Relaxed structures: PbC2N2S2

One point defect at a time was put into PbC2N2S2: C vacancy; N-on-S antisite; N interstitial. The perfect cell has 28 atoms. Its lattice was held, and the atoms relaxed.

PbC2N2S2 (C2/c), relaxed in r2SCAN+rVV10:
{"group": "C2/c", "cell": {"a": 9.692, "b": 6.536, "c": 8.107, "beta": 91.88}, "sites": [["C", "8f", 0.1191, 0.3644, 0.8972], ["N", "8f", 0.0568, 0.2216, 0.9439], ["Pb", "4e", 0, 0.0988, 0.25], ["S", "8f", 0.2063, 0.4422, 0.3307]]}

A neutral C vacancy in PbC2N2S2 (C2/c), 28-atom cell, spin-polarized, relaxed in HSE06:
27
Lattice="0 6.5624 0 -9.9354 0 -0.2437 4.8233 -3.2812 8.4686" pbc="T T T"
N -5.532 1.895 0.404
N -0.546 5.228 0.449
C -6.149 0.948 0.71
C -1.14 4.294 0.836
S -7.026 -0.359 1.144
S -1.976 3.015 1.389
Pb 0.061 0.773 1.838
Pb -4.945 3.964 1.926
S -7.919 2.96 2.458
S -2.97 -0.309 2.684
C -3.815 0.988 3.181
C 1.143 4.177 3.334
N -4.396 1.944 3.536
N 0.533 5.079 3.768
N -5.666 -1.829 4.529
N -0.72 1.347 4.741
C -6.298 -0.892 4.85
C -1.3 2.287 5.132
S 2.774 0.401 5.554
S -2.09 3.598 5.695
Pb 0.054 -0.688 6.1
Pb -5.046 2.871 6.15
S 1.983 3.692 6.988
S -3.792 -0.581 7.248
C 1.131 2.406 7.523
N -4.557 -1.85 7.699
N 0.534 1.471 7.896

A neutral C vacancy in PbC2N2S2 (C2/c), 28-atom cell, spin-polarized, relaxed in PBEsol:
27
Lattice="0 6.4792 0 -9.7379 0 -0.1554 4.6587 -3.2396 8.2009" pbc="T T T"
N -5.423 1.852 0.402
N -0.544 5.145 0.446
C -6.045 0.891 0.714
C -1.154 4.192 0.81
S -6.92 -0.415 1.145
S -2 2.903 1.316
Pb 0.022 0.716 1.89
Pb -4.878 3.896 1.949
S -7.75 2.884 2.511
S -2.895 -0.348 2.62
C -3.744 0.934 3.146
C 1.116 4.13 3.236
N -4.339 1.891 3.524
N 0.494 -1.416 3.631
N -5.577 -1.8 4.432
N -0.738 1.368 4.548
C -6.206 -0.851 4.78
C -1.325 2.323 4.942
S 2.679 0.437 5.427
S -2.118 3.63 5.501
Pb -0.053 -0.634 6.003
Pb -4.982 2.805 6.052
S 1.893 3.687 6.793
S -3.713 -0.518 7.086
C 1.033 2.4 7.301
N -4.481 -1.797 7.548
N 0.422 1.449 7.663

A neutral C vacancy in PbC2N2S2 (C2/c), 28-atom cell, spin-polarized, relaxed in r2SCAN:
27
Lattice="0 6.5722 0 -9.8327 0 -0.1587 4.7053 -3.2861 8.2928" pbc="T T T"
N -5.462 1.882 0.421
N -0.551 5.232 0.459
C -6.083 0.933 0.74
C -1.15 4.285 0.827
S -6.96 -0.362 1.191
S -1.986 2.997 1.348
Pb 0.029 0.742 1.883
Pb -4.923 3.948 1.958
S -7.853 2.956 2.549
S -2.957 -0.317 2.668
C -3.803 0.969 3.179
C 1.106 4.201 3.273
N -4.394 1.925 3.543
N 0.488 -1.446 3.665
N -5.637 4.737 4.493
N -0.721 1.379 4.604
C -6.265 -0.893 4.833
C -1.311 2.319 5.002
S 2.716 0.394 5.477
S -2.107 3.617 5.571
Pb -0.039 -0.654 6.041
Pb -5.028 2.857 6.11
S 1.882 3.694 6.855
S -3.773 -0.547 7.155
C 1.027 2.412 7.377
N -4.532 -1.828 7.61
N 0.424 1.468 7.741

A neutral C vacancy in PbC2N2S2 (C2/c), 28-atom cell, spin-polarized, relaxed in r2SCAN+rVV10:
27
Lattice="0 6.5356 0 -9.692 0 -0.0435 4.543 -3.2678 8.1233" pbc="T T T"
N -5.38 1.832 0.469
N -0.556 5.18 0.454
C -6.008 0.884 0.78
C -1.159 4.233 0.818
S -6.898 -0.41 1.213
S -2.002 2.945 1.329
Pb 0.005 0.745 1.889
Pb -4.878 3.933 2.008
S -7.755 2.919 2.635
S -2.923 -0.344 2.685
C -3.785 0.927 3.212
C 1.05 4.162 3.228
N 0.422 -1.45 3.609
N -4.386 1.873 3.585
N -5.606 -1.806 4.486
N -0.741 1.41 4.507
C -6.233 -0.866 4.833
C -1.342 2.343 4.905
S 2.604 0.416 5.372
S -2.154 3.63 5.476
Pb -0.146 -0.646 5.987
Pb -5.013 2.827 6.101
S 1.782 3.699 6.745
S -3.75 -0.485 7.084
C 0.919 2.423 7.271
N -4.516 -1.758 7.552
N 0.308 1.485 7.639

A neutral N-on-S antisite in PbC2N2S2 (C2/c), 28-atom cell, spin-polarized, relaxed in HSE06:
28
Lattice="0 6.5624 0 -9.9354 0 -0.2437 4.8233 -3.2812 8.4686" pbc="T T T"
N -5.57 1.881 0.346
N -0.615 5.198 0.613
C -6.189 0.949 0.689
C -1.218 4.261 0.975
S -7.031 -0.357 1.186
S -2.042 2.943 1.469
Pb 0.203 0.666 2.012
Pb -4.805 3.975 1.999
N -3.701 -0.222 2.648
S -7.861 2.939 2.564
C -4.061 0.82 3.132
C 1.2 4.192 3.367
N -4.443 1.906 3.596
N 0.598 -1.44 3.75
N -5.584 4.657 4.567
N -0.695 1.373 4.673
C -6.183 -0.965 4.927
C -1.301 2.328 4.978
S -2.164 3.646 5.404
S 2.908 0.331 5.678
Pb -4.992 2.542 6.008
Pb -0.077 -0.655 6.263
S -3.044 0.32 6.736
S 1.92 3.621 6.967
C -3.892 -0.9 7.401
C 1.072 2.341 7.491
N -4.483 -1.805 7.851
N 0.482 1.394 7.859

A neutral N-on-S antisite in PbC2N2S2 (C2/c), 28-atom cell, spin-polarized, relaxed in PBEsol:
28
Lattice="0 6.4792 0 -9.7379 0 -0.1554 4.6587 -3.2396 8.2009" pbc="T T T"
N -5.47 1.83 0.35
N -0.587 5.103 0.536
C -6.088 0.884 0.709
C -1.189 4.147 0.904
S -6.919 -0.423 1.225
S -2.017 2.836 1.394
Pb 0.134 0.6 2.015
Pb -4.666 4.012 2.097
N -3.524 -0.249 2.604
S -7.674 2.843 2.615
C -3.984 0.79 3.06
C 1.163 4.096 3.278
N -4.402 1.868 3.52
N 0.536 -1.438 3.636
N -0.725 1.373 4.518
N -5.508 4.647 4.499
C -6.14 -0.888 4.85
C -1.345 2.342 4.813
S -2.209 3.663 5.217
S 2.726 0.391 5.495
Pb -4.982 2.557 5.948
Pb -0.161 -0.631 6.152
S -3.027 0.347 6.58
S 1.86 3.62 6.762
C -3.864 -0.89 7.222
C 1.009 2.348 7.301
N -4.461 -1.821 7.655
N 0.406 1.397 7.683

A neutral N-on-S antisite in PbC2N2S2 (C2/c), 28-atom cell, spin-polarized, relaxed in r2SCAN:
28
Lattice="0 6.5722 0 -9.8327 0 -0.1587 4.7053 -3.2861 8.2928" pbc="T T T"
N -5.501 1.889 0.4
N -0.598 5.176 0.554
C -6.119 0.948 0.747
C -1.202 4.232 0.92
S -6.954 -0.355 1.251
S -2.028 2.922 1.411
Pb 0.133 0.622 2.014
Pb -4.745 4.007 2.056
N -3.579 -0.21 2.634
S -7.811 2.935 2.6
C -3.99 0.824 3.115
C 1.143 4.188 3.297
N -4.413 1.896 3.577
N 0.533 -1.444 3.668
N -5.556 4.69 4.54
N -0.735 1.375 4.577
C -6.171 -0.94 4.893
C -1.341 2.338 4.887
S -2.198 3.652 5.315
S 2.802 0.344 5.549
Pb -5.029 2.578 6.011
Pb -0.15 -0.636 6.195
S -3.076 0.327 6.695
S 1.846 3.634 6.835
C -3.919 -0.916 7.311
C 0.996 2.36 7.362
N -4.517 -1.842 7.73
N 0.396 1.412 7.734

A neutral N-on-S antisite in PbC2N2S2 (C2/c), 28-atom cell, spin-polarized, relaxed in r2SCAN+rVV10:
28
Lattice="0 6.5356 0 -9.692 0 -0.0435 4.543 -3.2678 8.1233" pbc="T T T"
N -5.421 1.864 0.472
N -0.582 5.109 0.515
C -6.04 0.92 0.813
C -1.19 4.163 0.874
S -6.879 -0.384 1.309
S -2.026 2.855 1.352
Pb 0.064 0.608 2.009
Pb -4.669 4.005 2.117
N -3.434 -0.208 2.64
S -7.721 2.895 2.658
C -3.899 0.806 3.122
C 1.078 4.135 3.248
N -4.376 1.854 3.583
N 0.455 5.065 3.625
N -5.534 -1.832 4.535
N -0.781 1.391 4.512
C -1.39 2.356 4.811
C -6.164 -0.898 4.883
S -2.259 3.669 5.219
S 2.649 0.375 5.419
Pb -5.055 2.563 6.013
Pb -0.23 -0.643 6.131
S -3.105 0.346 6.659
S 1.756 3.642 6.739
C -3.955 -0.898 7.264
C 0.894 2.377 7.272
N 0.285 1.436 7.647
N -4.558 -1.824 7.676

A neutral N interstitial in PbC2N2S2 (C2/c), 28-atom cell, spin-polarized, relaxed in PBEsol:
29
Lattice="0 6.4792 0 -9.7379 0 -0.1554 4.6587 -3.2396 8.2009" pbc="T T T"
N -5.384 2.135 0.273
N -0.613 5.086 0.389
C -5.777 1.084 0.676
C -1.218 4.153 0.813
S -7.425 5.551 0.807
N -6.052 -0.057 1.159
S -2.071 2.919 1.425
Pb -4.994 4.037 1.883
Pb -0.094 0.607 1.978
S -2.874 -0.367 2.761
S -7.764 2.658 2.879
C -3.738 0.949 3.173
C 1.105 3.996 3.34
N -4.37 1.91 3.475
N 0.502 4.993 3.585
N -5.543 -1.754 4.385
N -0.721 1.461 4.489
C -6.152 -0.824 4.804
C -1.307 2.397 4.928
S 2.743 0.421 5.568
S -2.122 3.655 5.559
Pb -0.091 -0.552 6.019
Pb -5.021 2.695 5.965
S -3.077 0.412 6.573
S 1.913 -2.714 6.85
C -3.951 -0.814 7.18
C 1.058 2.45 7.269
N -4.579 -1.734 7.594
N 0.443 1.483 7.583

A neutral N interstitial in PbC2N2S2 (C2/c), 28-atom cell, spin-polarized, relaxed in r2SCAN:
29
Lattice="0 6.5722 0 -9.8327 0 -0.1587 4.7053 -3.2861 8.2928" pbc="T T T"
N -5.458 2.205 0.287
N -0.601 5.158 0.394
C -5.798 1.151 0.701
C -1.199 4.235 0.826
S -7.397 5.704 0.946
N -6.007 -0.003 1.182
S -2.046 3.006 1.453
Pb -4.992 4.107 1.91
Pb -0.097 0.651 1.985
S -2.904 -0.329 2.794
S -7.893 2.733 2.858
C -3.778 0.978 3.205
C 1.07 4.059 3.363
N -4.41 1.929 3.502
N 0.475 5.047 3.622
N -5.604 -1.792 4.436
N -0.73 1.479 4.566
C -6.216 -0.866 4.835
C -1.318 2.404 5.002
S 2.767 0.385 5.576
S -2.139 3.657 5.628
Pb -5.093 2.709 6.018
Pb -0.12 -0.558 6.069
S -3.162 0.361 6.637
S 1.89 3.772 6.914
C -4.017 -0.867 7.252
C 1.05 2.454 7.343
N -4.628 -1.789 7.668
N 0.448 1.489 7.659

A neutral N interstitial in PbC2N2S2 (C2/c), 28-atom cell, spin-polarized, relaxed in r2SCAN+rVV10:
29
Lattice="0 6.5356 0 -9.692 0 -0.0435 4.543 -3.2678 8.1233" pbc="T T T"
N -5.377 2.162 0.335
N -0.601 5.098 0.383
C -5.74 1.121 0.763
C -1.2 4.178 0.82
S -7.352 5.648 0.928
N -5.985 -0.014 1.276
S -2.054 2.957 1.454
Pb -4.97 4.082 1.946
Pb -0.119 0.644 1.97
S -2.871 -0.358 2.806
S -7.766 2.706 2.917
C -3.751 0.947 3.216
C 1.043 4.024 3.307
N -4.388 1.895 3.514
N 0.436 5.004 3.569
N -5.57 -1.758 4.433
N -0.746 1.504 4.487
C -6.187 -0.837 4.839
C -1.343 2.423 4.923
S 2.653 0.405 5.478
S -2.177 3.667 5.551
Pb -0.19 -0.566 5.991
Pb -5.085 2.695 6
S -3.17 0.376 6.554
S 1.798 3.772 6.82
C -4.035 -0.833 7.199
C 0.943 2.463 7.252
N -4.659 -1.739 7.628
N 0.331 1.505 7.57
